Relaxed structures: SnGeO4

In SnGeO4, every Sn atom was replaced by Ti, Zr, Hf or W. Each began in the structure of SnGeO4, and the atoms and the lattice relaxed within its symmetry.

TiGeO4 (R-3m), unstable to distortion according to a learned potential, relaxed in r2SCAN (VASP):
{"group": "R-3m", "cell": {"a": 5.782, "c": 28.138}, "sites": [["Ge", "6c", 0, 0, 0.0612], ["O", "3a", 0, 0, 0], ["O", "3b", 0, 0, 0.5], ["O", "18h", 0.0067, 0.5034, 0.7484], ["Ti", "6c", 0, 0, 0.4358]]}

TiGeO4 (R-3m), unstable to distortion according to a learned potential, relaxed in PBEsol (VASP):
{"group": "R-3m", "cell": {"a": 5.779, "c": 28.137}, "sites": [["Ge", "6c", 0, 0, 0.0612], ["O", "3a", 0, 0, 0], ["O", "3b", 0, 0, 0.5], ["O", "18h", 0.0061, 0.5031, 0.7485], ["Ti", "6c", 0, 0, 0.4359]]}

ZrGeO4 (R-3m), unstable to distortion according to a learned potential, relaxed in r2SCAN (VASP):
{"group": "R-3m", "cell": {"a": 6.034, "c": 29.268}, "sites": [["Ge", "6c", 0, 0, 0.059], ["O", "3a", 0, 0, 0], ["O", "3b", 0, 0, 0.5], ["O", "18h", 0.0199, 0.51, 0.7453], ["Zr", "6c", 0, 0, 0.4332]]}

ZrGeO4 (R-3m), unstable to distortion according to a learned potential, relaxed in PBEsol (VASP):
{"group": "R-3m", "cell": {"a": 6.029, "c": 29.243}, "sites": [["Ge", "6c", 0, 0, 0.0591], ["O", "3a", 0, 0, 0], ["O", "3b", 0, 0, 0.5], ["O", "18h", 0.0191, 0.5096, 0.7455], ["Zr", "6c", 0, 0, 0.4333]]}

HfGeO4 (R-3m), unstable to distortion according to a learned potential, relaxed in r2SCAN (VASP):
{"group": "R-3m", "cell": {"a": 5.988, "c": 29.086}, "sites": [["Ge", "6c", 0, 0, 0.0593], ["Hf", "6c", 0, 0, 0.4336], ["O", "3a", 0, 0, 0], ["O", "3b", 0, 0, 0.5], ["O", "18h", 0.018, 0.509, 0.7457]]}

HfGeO4 (R-3m), unstable to distortion according to a learned potential, relaxed in PBEsol (VASP):
{"group": "R-3m", "cell": {"a": 5.991, "c": 29.08}, "sites": [["Ge", "6c", 0, 0, 0.0594], ["Hf", "6c", 0, 0, 0.4336], ["O", "3a", 0, 0, 0], ["O", "3b", 0, 0, 0.5], ["O", "18h", 0.0176, 0.5088, 0.7459]]}

WGeO4 (R-3m), unstable to distortion according to a learned potential, relaxed in PBEsol (VASP):
{"group": "R-3m", "cell": {"a": 6.772, "c": 25.499}, "sites": [["Ge", "6c", 0, 0, 0.0689], ["O", "3a", 0, 0, 0], ["O", "3b", 0, 0, 0.5], ["O", "18h", 0.0491, 0.5246, 0.2633], ["W", "6c", 0, 0, 0.4261]]}

TiGeO4 (R-3m), held on the lattice of SnGeO4, relaxed in r2SCAN (VASP):
{"group": "R-3m", "cell": {"a": 5.929, "c": 29.03}, "sites": [["Ge", "6c", 0, 0, 0.0609], ["O", "3a", 0, 0, 0], ["O", "3b", 0, 0, 0.5], ["O", "18h", 0.0067, 0.5033, 0.7482], ["Ti", "6c", 0, 0, 0.4359]]}

TiGeO4 (R-3m), held on the lattice of SnGeO4, relaxed in PBEsol (VASP):
{"group": "R-3m", "cell": {"a": 5.934, "c": 29.056}, "sites": [["Ge", "6c", 0, 0, 0.061], ["O", "3a", 0, 0, 0], ["O", "3b", 0, 0, 0.5], ["O", "18h", 0.0059, 0.503, 0.7484], ["Ti", "6c", 0, 0, 0.436]]}
